Relaxed structures: LaYP2O8

One point defect at a time was put into LaYP2O8: O vacancy (site 1 of 2); P vacancy (site 1 of 2); P vacancy (site 2 of 2). The perfect cell has 36 atoms. Its lattice was held, and the atoms relaxed.

LaYP2O8 (I-4m2), relaxed in r2SCAN (VASP):
{"group": "I-4m2", "cell": {"a": 7.067, "c": 6.173}, "sites": [["La", "2a", 0, 0, 0], ["O", "8i", 0, 0.1752, 0.6496], ["O", "8i", 0, 0.3319, 0.092], ["P", "2b", 0, 0, 0.5], ["P", "2c", 0, 0.5, 0.25], ["Y", "2d", 0, 0.5, 0.75]]}

A neutral O vacancy (site 1 of 2) in LaYP2O8 (I-4m2), 36-atom cell, relaxed in r2SCAN (VASP):
35
Lattice="-7.067 0 0 0 -7.067 0 -3.5335 -3.5335 9.2593" pbc="T T T"
La -7.067 -0.005 0.003
O -4.715 -6.99 0.538
O -2.352 -6.99 0.538
O -4.781 -3.505 0.926
O -2.286 -3.505 0.926
P -3.534 -7.011 1.526
Y -7.067 -3.534 1.546
O -7.067 -5.83 2.184
O -7.067 -1.234 2.167
O -3.534 -5.842 2.52
O -3.534 -1.142 2.486
La -3.534 -3.492 3.049
P -7.067 -7.071 3.101
O -8.257 -3.519 3.68
O -5.877 -3.519 3.68
O -8.302 -7.082 4.032
O -5.832 -7.082 4.032
Y -3.534 -7.051 4.623
P -7.067 -3.542 4.646
O -3.534 -4.773 5.239
O -3.534 -2.291 5.251
O -7.067 -4.761 5.592
O -7.067 -2.381 5.667
La -7.067 -7.093 6.2
P -3.534 -3.537 6.163
O -9.408 -7.088 6.751
O -4.726 -7.088 6.751
O -9.363 -3.543 7.093
O -4.771 -3.543 7.093
P -3.534 -7.077 7.725
Y -7.067 -3.679 7.705
O -7.067 -5.8 8.328
O -3.534 -8.264 8.699
O -3.534 -5.88 8.684
P -7.067 -7.15 9.2

A neutral O vacancy (site 1 of 2) in LaYP2O8 (I-4m2), 36-atom cell, relaxed in PBEsol (Quantum ESPRESSO):
35
Lattice="-7.0694 0 0 0 -7.0694 0 -3.5347 -3.5347 9.213" pbc="T T T"
La 0 -0.005 0.002
O -4.722 -6.992 0.518
O -2.347 -6.992 0.518
O -4.79 -3.507 0.933
O -2.279 -3.507 0.933
P -3.535 -7.013 1.518
Y -7.069 -3.534 1.538
O -7.069 -1.24 2.143
O -7.069 -5.824 2.16
O -3.535 -5.839 2.524
O -3.535 -1.148 2.489
La -3.535 -3.493 3.032
P -7.069 -7.072 3.085
O -8.266 -3.515 3.646
O -5.873 -3.515 3.646
O -8.312 -7.083 4.025
O -5.827 -7.083 4.025
Y -3.535 -7.055 4.6
P -7.069 -3.54 4.623
O -3.535 -4.783 5.198
O -3.535 -2.285 5.211
O -7.069 -4.769 5.575
O -7.069 -2.377 5.661
P -3.535 -3.54 6.131
La -7.069 -7.092 6.167
O -9.405 -7.092 6.702
O -4.733 -7.092 6.702
O -9.359 -3.547 7.069
O -4.78 -3.547 7.069
P -3.535 -7.081 7.687
Y -7.069 -3.684 7.667
O -7.069 -5.798 8.274
O -3.535 -8.273 8.672
O -3.535 -5.877 8.657
P -7.069 -7.161 9.15

A neutral P vacancy (site 1 of 2) in LaYP2O8 (I-4m2), 36-atom cell, spin-polarized, relaxed in r2SCAN (VASP):
35
Lattice="-7.067 0 0 0 -7.067 0 -3.5335 -3.5335 9.2593" pbc="T T T"
O -2.395 -7.064 0.14
O -4.822 -3.531 0.949
O -2.365 -3.531 0.881
Y -7.084 -3.531 1.519
O -3.988 -7.064 1.891
O -7.055 -5.829 2.151
O -7.055 -1.232 2.151
O -3.688 -5.963 2.632
O -3.688 -1.098 2.632
La -3.537 -3.531 3.046
P -7.081 -7.064 3.081
O -8.253 -3.531 3.576
O -5.867 -3.531 3.61
O -8.342 -7.064 3.979
O -5.865 -7.064 4.035
P -7.07 -3.531 4.568
Y -3.561 -7.064 4.738
O -3.432 -4.765 5.189
O -3.432 -2.296 5.189
O -7.083 -4.73 5.521
O -7.083 -2.331 5.521
P -3.469 -3.531 6.13
La -7.128 -7.064 6.157
O -9.464 -7.064 6.749
O -4.772 -7.064 6.772
O -4.774 -3.531 6.929
O -9.369 -3.531 7.128
Y -7.006 -3.531 7.623
P -3.573 -7.064 7.74
O -7.207 -8.298 8.311
O -7.207 -5.83 8.311
O -3.556 -8.252 8.702
O -3.556 -5.876 8.702
P -7.154 -7.064 9.229
La -3.834 -3.531 9.239

A neutral P vacancy (site 1 of 2) in LaYP2O8 (I-4m2), 36-atom cell, spin-polarized, relaxed in PBEsol (Quantum ESPRESSO):
35
Lattice="-7.0694 0 0 0 -7.0694 0 -3.5347 -3.5347 9.213" pbc="T T T"
O -2.418 -7.066 0.129
O -2.357 -3.532 0.885
O -4.828 -3.532 0.951
Y -7.084 -3.532 1.51
O -3.963 -7.066 1.894
O -7.059 -5.825 2.124
O -7.059 -1.238 2.124
O -3.678 -5.966 2.643
O -3.678 -1.098 2.643
La -3.541 -3.532 3.028
P -7.082 -7.066 3.063
O -8.265 -3.532 3.539
O -5.867 -3.532 3.571
O -8.349 -7.066 3.972
O -5.856 -7.066 4.023
P -7.077 -3.532 4.539
Y -3.558 -7.066 4.719
O -3.432 -4.774 5.153
O -3.432 -2.29 5.153
O -7.089 -4.738 5.503
O -7.089 -2.326 5.503
La -7.126 -7.066 6.122
P -3.473 -3.532 6.102
O -9.456 -7.066 6.706
O -4.776 -7.066 6.725
O -4.793 -3.532 6.9
O -9.376 -3.532 7.118
Y -7.017 -3.532 7.573
P -3.571 -7.066 7.705
O -7.205 -8.308 8.251
O -7.205 -5.825 8.251
O -3.556 -8.262 8.676
O -3.556 -5.871 8.676
P -7.153 -7.066 9.177
La -3.857 -3.532 9.191

A neutral P vacancy (site 2 of 2) in LaYP2O8 (I-4m2), 36-atom cell, spin-polarized, relaxed in r2SCAN (VASP):
35
Lattice="-7.067 0 0 0 -7.067 0 -3.5335 -3.5335 9.2593" pbc="T T T"
La -7.073 -7.067 0.105
O -4.731 -7.066 0.562
O -2.347 -7.068 0.562
O -4.776 -3.534 0.876
O -2.303 -3.533 0.876
P -3.539 -7.067 1.54
Y -7.073 -3.533 1.51
O -7.073 -6.017 2.512
O -3.538 -5.866 2.49
O -3.541 -1.201 2.49
O -7.073 -1.05 2.512
La -3.539 -3.533 3.063
O -8.253 -3.533 3.572
O -5.892 -3.533 3.572
O -8.422 -7.07 3.93
O -5.724 -7.064 3.93
Y -3.539 -7.067 4.605
P -7.073 -3.533 4.564
O -3.539 -4.765 5.263
O -3.539 -2.302 5.263
O -7.073 -4.715 5.539
O -7.073 -2.351 5.539
La -7.073 -7.067 5.986
P -3.539 -3.533 6.2
O -9.41 -7.067 6.775
O -4.735 -7.067 6.775
O -9.376 -3.533 7.138
O -4.769 -3.534 7.138
P -3.539 -7.067 7.731
Y -7.073 -3.533 7.689
O -7.072 -8.307 8.272
O -7.073 -5.827 8.272
O -3.539 -8.256 8.737
O -3.539 -5.877 8.737
P -7.073 -7.067 9.188

A neutral P vacancy (site 2 of 2) in LaYP2O8 (I-4m2), 36-atom cell, spin-polarized, relaxed in PBEsol (Quantum ESPRESSO):
35
Lattice="-7.0694 0 0 0 -7.0694 0 -3.5347 -3.5347 9.213" pbc="T T T"
La -7.075 -7.069 0.106
O -4.738 -7.068 0.543
O -2.342 -7.07 0.543
O -4.784 -3.535 0.883
O -2.297 -3.534 0.883
P -3.54 -7.069 1.531
Y -7.075 -3.535 1.502
O -7.072 -6.025 2.496
O -3.539 -5.862 2.492
O -3.542 -1.208 2.492
O -7.078 -1.044 2.496
La -3.54 -3.535 3.047
O -8.262 -3.534 3.538
O -5.888 -3.535 3.538
O -8.427 -7.072 3.921
O -5.723 -7.066 3.921
P -7.075 -3.535 4.541
Y -3.54 -7.069 4.577
O -3.54 -4.773 5.224
O -3.541 -2.296 5.224
O -7.075 -4.722 5.526
O -7.075 -2.347 5.526
La -7.075 -7.069 5.948
P -3.54 -3.535 6.17
O -9.406 -7.07 6.729
O -4.744 -7.069 6.729
O -9.373 -3.534 7.119
O -4.777 -3.535 7.119
Y -7.075 -3.535 7.65
P -3.54 -7.069 7.693
O -7.074 -8.317 8.215
O -7.076 -5.821 8.215
O -3.541 -8.265 8.711
O -3.54 -5.873 8.711
P -7.075 -7.069 9.139
